Relaxed structures: Ba2CaS3

In Ba2CaS3, a fraction x of the Ba atoms was replaced by Sr. Every composition used one cell of 12 atoms with 4 of these sites, and the atoms and the lattice relaxed.

Ba2CaS3 (started in P-3m1), relaxed in mBEEF (VASP):
{"group": "C2/m", "cell": {"a": 7.603, "b": 4.383, "c": 10.804, "beta": 90.0}, "sites": [["Ba", "4i", 0.1667, 0.5, 0.3225], ["Ca", "2a", 0, 0, 0], ["S", "2c", 0, 0, 0.5], ["S", "4i", 0.1667, 0.5, 0.8548]]}

Ba2CaS3 (P-3m1), relaxed in r2SCAN+D4 (our DFT code):
{"group": "P-3m1", "cell": {"a": 4.349, "c": 10.738}, "sites": [["Ba", "2d", "1/3", "2/3", 0.3216], ["Ca", "1a", 0, 0, 0], ["S", "1b", 0, 0, 0.5], ["S", "2d", "1/3", "2/3", 0.8567]]}

Ba2CaS3 (P-3m1), relaxed in HISS (our DFT code):
{"group": "P-3m1", "cell": {"a": 4.351, "c": 10.727}, "sites": [["Ba", "2d", "1/3", "2/3", 0.3222], ["Ca", "1a", 0, 0, 0], ["S", "1b", 0, 0, 0.5], ["S", "2d", "1/3", "2/3", 0.8554]]}

Ba2CaS3 (P-3m1), relaxed in rev-vdW-DF2 (CP2K):
{"group": "P-3m1", "cell": {"a": 4.351, "c": 10.72}, "sites": [["Ba", "2d", "1/3", "2/3", 0.3214], ["Ca", "1a", 0, 0, 0], ["S", "1b", 0, 0, 0.5], ["S", "2d", "1/3", "2/3", 0.8571]]}

Ba3SrCa2S6 (Cm), relaxed in PBEsol (our DFT code):
{"group": "Cm", "cell": {"a": 22.26, "b": 4.264, "c": 7.397, "beta": 109.39}, "sites": [["Ba", "2a", 0.1604, 0.5, 0.9936], ["Ba", "2a", 0.3364, 0, 0.0016], ["Ba", "2a", 0.3389, 0.5, 0.5072], ["Ca", "2a", 0.0013, 0.5, 0.4989], ["Ca", "2a", 0.0017, 0, 0.0045], ["S", "2a", 0.0735, 0, 0.7315], ["S", "2a", 0.0761, 0.5, 0.2507], ["S", "2a", 0.2454, 0.5, 0.7377], ["S", "2a", 0.2483, 0, 0.256], ["S", "2a", 0.4272, 0.5, 0.2574], ["S", "2a", 0.4296, 0, 0.7664], ["Sr", "2a", 0.1612, 0, 0.4943]]}

Ba3SrCa2S6 (Cm), relaxed in HSE06 (our DFT code):
{"group": "Cm", "cell": {"a": 22.52, "b": 4.315, "c": 7.484, "beta": 109.4}, "sites": [["Ba", "2a", 0.1606, 0.5, 0.9939], ["Ba", "2a", 0.3364, 0, 0.0017], ["Ba", "2a", 0.3386, 0.5, 0.5068], ["Ca", "2a", 0.0015, 0, 0.0043], ["Ca", "2a", 0.0015, 0.5, 0.4991], ["S", "2a", 0.0739, 0, 0.732], ["S", "2a", 0.0764, 0.5, 0.2508], ["S", "2a", 0.2455, 0.5, 0.738], ["S", "2a", 0.2483, 0, 0.2558], ["S", "2a", 0.4269, 0.5, 0.2572], ["S", "2a", 0.4291, 0, 0.7659], ["Sr", "2a", 0.1614, 0, 0.4945]]}

BaSrCaS3 (C2/m), relaxed in PBEsol (our DFT code):
{"group": "C2/m", "cell": {"a": 22.017, "b": 4.225, "c": 7.343, "beta": 109.47}, "sites": [["Ba", "4i", 0.0893, 0, 0.7577], ["Ca", "4i", 0.2494, 0.5, 0.7445], ["S", "2a", 0, 0, 0], ["S", "2d", 0, 0.5, 0.5], ["S", "4i", 0.1729, 0, 0.4954], ["S", "4i", 0.1779, 0.5, 0.023], ["Sr", "4i", 0.0864, 0.5, 0.252]]}

BaSrCaS3 (C2/m), relaxed in mBEEF (VASP):
{"group": "C2/m", "cell": {"a": 22.423, "b": 4.303, "c": 7.474, "beta": 109.45}, "sites": [["Ba", "4i", 0.0886, 0, 0.4202], ["Ca", "4i", 0.2495, 0.5, 0.7542], ["S", "2a", 0, 0, 0], ["S", "2d", 0, 0.5, 0.5], ["S", "4i", 0.1724, 0, 0.8489], ["S", "4i", 0.177, 0.5, 0.3328], ["Sr", "4i", 0.0864, 0.5, 0.9208]]}

BaSrCaS3 (C2/m), relaxed in r2SCAN+D4 (our DFT code):
{"group": "C2/m", "cell": {"a": 22.241, "b": 4.265, "c": 7.414, "beta": 109.46}, "sites": [["Ba", "4i", 0.0893, 0, 0.7577], ["Ca", "4i", 0.2495, 0.5, 0.7446], ["S", "2a", 0, 0, 0], ["S", "2d", 0, 0.5, 0.5], ["S", "4i", 0.1729, 0, 0.4953], ["S", "4i", 0.178, 0.5, 0.0234], ["Sr", "4i", 0.0865, 0.5, 0.2521]]}

BaSrCaS3 (C2/m), relaxed in HSE06 (our DFT code):
{"group": "C2/m", "cell": {"a": 22.273, "b": 4.274, "c": 7.428, "beta": 109.48}, "sites": [["Ba", "4i", 0.089, 0, 0.7573], ["Ca", "4i", 0.2498, 0.5, 0.745], ["S", "2a", 0, 0, 0], ["S", "2d", 0, 0.5, 0.5], ["S", "4i", 0.1727, 0, 0.4956], ["S", "4i", 0.1774, 0.5, 0.0224], ["Sr", "4i", 0.0864, 0.5, 0.2521]]}

BaSrCaS3 (C2/m), relaxed in HISS (our DFT code):
{"group": "C2/m", "cell": {"a": 22.242, "b": 4.267, "c": 7.416, "beta": 109.47}, "sites": [["Ba", "4i", 0.089, 0, 0.7573], ["Ca", "4i", 0.2497, 0.5, 0.7449], ["S", "2a", 0, 0, 0], ["S", "2d", 0, 0.5, 0.5], ["S", "4i", 0.1726, 0, 0.4954], ["S", "4i", 0.1774, 0.5, 0.0224], ["Sr", "4i", 0.0863, 0.5, 0.252]]}

BaSrCaS3 (C2/m), relaxed in rev-vdW-DF2 (CP2K):
{"group": "C2/m", "cell": {"a": 22.223, "b": 4.267, "c": 7.415, "beta": 109.48}, "sites": [["Ba", "4i", 0.0895, 0, 0.7578], ["Ca", "4i", 0.2494, 0.5, 0.7444], ["S", "2a", 0, 0, 0], ["S", "2d", 0, 0.5, 0.5], ["S", "4i", 0.1731, 0, 0.4954], ["S", "4i", 0.1782, 0.5, 0.0236], ["Sr", "4i", 0.0864, 0.5, 0.252]]}

BaSr3Ca2S6 (Cm), relaxed in PBEsol (our DFT code):
{"group": "Cm", "cell": {"a": 21.782, "b": 4.182, "c": 7.254, "beta": 109.44}, "sites": [["Ba", "2a", 0.3364, 0, 0.003], ["Ca", "2a", 0.0012, 0, 0.999], ["Ca", "2a", 0.0021, 0.5, 0.5041], ["S", "2a", 0.0767, 0.5, 0.2403], ["S", "2a", 0.0787, 0, 0.7482], ["S", "2a", 0.2453, 0.5, 0.7377], ["S", "2a", 0.2482, 0, 0.2557], ["S", "2a", 0.4241, 0, 0.7497], ["S", "2a", 0.427, 0.5, 0.2685], ["Sr", "2a", 0.1612, 0, 0.4931], ["Sr", "2a", 0.1633, 0.5, 0.998], ["Sr", "2a", 0.3359, 0.5, 0.5027]]}

BaSr3Ca2S6 (Cm), relaxed in HSE06 (our DFT code):
{"group": "Cm", "cell": {"a": 22.03, "b": 4.23, "c": 7.336, "beta": 109.44}, "sites": [["Ba", "2a", 0.3362, 0, 0.0029], ["Ca", "2a", 0.0013, 0, 0.9992], ["Ca", "2a", 0.0019, 0.5, 0.5038], ["S", "2a", 0.077, 0.5, 0.2407], ["S", "2a", 0.0789, 0, 0.7483], ["S", "2a", 0.2453, 0.5, 0.7379], ["S", "2a", 0.2482, 0, 0.2556], ["S", "2a", 0.4239, 0, 0.7496], ["S", "2a", 0.4266, 0.5, 0.268], ["Sr", "2a", 0.1615, 0, 0.4935], ["Sr", "2a", 0.1633, 0.5, 0.998], ["Sr", "2a", 0.3358, 0.5, 0.5025]]}

Sr2CaS3 (P-3m1), relaxed in r2SCAN+D4 (our DFT code):
{"group": "P-3m1", "cell": {"a": 4.178, "c": 10.245}, "sites": [["Ca", "1a", 0, 0, 0], ["S", "1b", 0, 0, 0.5], ["S", "2d", "1/3", "2/3", 0.1551], ["Sr", "2d", "1/3", "2/3", 0.6723]]}

Sr2CaS3 (P-3m1), relaxed in HISS (our DFT code):
{"group": "P-3m1", "cell": {"a": 4.18, "c": 10.249}, "sites": [["Ca", "1a", 0, 0, 0], ["S", "1b", 0, 0, 0.5], ["S", "2d", "1/3", "2/3", 0.8441], ["Sr", "2d", "1/3", "2/3", 0.3281]]}
